Relaxed structures: In2GaAlO6

Biaxial strain was applied to In2GaAlO6 in the (0001) plane. Positive strain is tensile. The atoms and the rest of the lattice relaxed, so that the only stress is the imposed one.

In2GaAlO6 (R3), -1.6% biaxial strain in the (0001) plane, relaxed in PBE (VASP):
{"group": "R3", "cell": {"a": 5.206, "c": 14.129}, "sites": [["Al", "3a", 0, 0, 0.6501], ["Ga", "3a", 0, 0, 0.8575], ["In", "3a", 0, 0, 0.1445], ["In", "3a", 0, 0, 0.3569], ["O", "9b", 0.006, 0.7283, 0.7467], ["O", "9b", 0.0138, 0.3383, 0.2503]]}

In2GaAlO6 (R3), -0.8% biaxial strain in the (0001) plane, relaxed in PBE (VASP):
{"group": "R3", "cell": {"a": 5.248, "c": 14.033}, "sites": [["Al", "3a", 0, 0, 0.6498], ["Ga", "3a", 0, 0, 0.8579], ["In", "3a", 0, 0, 0.1437], ["In", "3a", 0, 0, 0.3577], ["O", "9b", 0.0057, 0.7285, 0.7467], ["O", "9b", 0.0137, 0.3379, 0.2502]]}

In2GaAlO6 (R3), +0.8% biaxial strain in the (0001) plane, relaxed in PBE (VASP):
{"group": "R3", "cell": {"a": 5.333, "c": 13.851}, "sites": [["Al", "3a", 0, 0, 0.6493], ["Ga", "3a", 0, 0, 0.8587], ["In", "3a", 0, 0, 0.1422], ["In", "3a", 0, 0, 0.3593], ["O", "9b", 0.0051, 0.7289, 0.7467], ["O", "9b", 0.0134, 0.337, 0.2501]]}

In2GaAlO6 (R3), +1.6% biaxial strain in the (0001) plane, relaxed in PBE (VASP):
{"group": "R3", "cell": {"a": 5.375, "c": 13.764}, "sites": [["Al", "3a", 0, 0, 0.6491], ["Ga", "3a", 0, 0, 0.8591], ["In", "3a", 0, 0, 0.1414], ["In", "3a", 0, 0, 0.3601], ["O", "9b", 0.0049, 0.7289, 0.7467], ["O", "9b", 0.0132, 0.3366, 0.2501]]}

In2GaAlO6 (R3), +1.6% biaxial strain in the (0001) plane, other dimensions held, relaxed in PBE (VASP):
{"group": "R3", "cell": {"a": 5.375, "c": 13.94}, "sites": [["Al", "3a", 0, 0, 0.6495], ["Ga", "3a", 0, 0, 0.8586], ["In", "3a", 0, 0, 0.142], ["In", "3a", 0, 0, 0.359], ["O", "9b", 0.0048, 0.7286, 0.7467], ["O", "9b", 0.013, 0.3365, 0.2502]]}
